Monoclinic Cd2Si2P3I3 from first principles

This crystal was derived from Cd2Si2As3Br3 (Cm; itself made from Bi2Te3 by substitution) by replacing Br by I, then replacing As by P.

Method
rev-vdW-DF2: plane-wave DFT (VASP), gave the structure

Computing times, on virtual CPUs of a shared server
Method | k-points | One run
rev-vdW-DF2 (VASP) | 8×5×8 | 4.1 min on 4 CPUs
One run is the wall time to compute the 10-atom cell from scratch, at fixed geometry with those k-points, plus any analysis of its bands, orbitals and charges, which differs between methods.

A machine-learned potential finds that this structure, once disturbed, distorts and gains at least 92 meV per atom. The density of states is a broadened average over interpolated bands, and can be 20% or more from the value at the Fermi level itself. The formation energy's elemental references include the I2 molecule and orthorhombic P.

Structure
{"space_group": "Cm (No. 8)", "abc_angstrom": [20.839, 3.736, 6.565], "angles": [90, 101.48, 90], "sites": [["Si", "2a", 0.4267, 0, 0.8254], ["Si", "2a", 0.9216, 0, 0.2554], ["P", "2a", 0.9895, 0, 0.0081], ["P", "2a", 0.3609, 0, 0.0803], ["P", "2a", 0.4771, 0, 0.5295], ["I", "2a", 0.8314, 0, 0.597], ["I", "2a", 0.6798, 0, 0.9223], ["I", "2a", 0.1639, 0, 0.4228], ["Cd", "2a", 0.0705, 0, 0.6958], ["Cd", "2a", 0.5786, 0, 0.1634]]}

Properties
Method | Formation energy (eV/atom) | Volume per atom (Å³) | Density of states at E_F (states/eV per atom)
rev-vdW-DF2 | −0.163 | 25.05 | 0.22

It has no band gap in rev-vdW-DF2, and the states at the Fermi level are mainly P p and I p.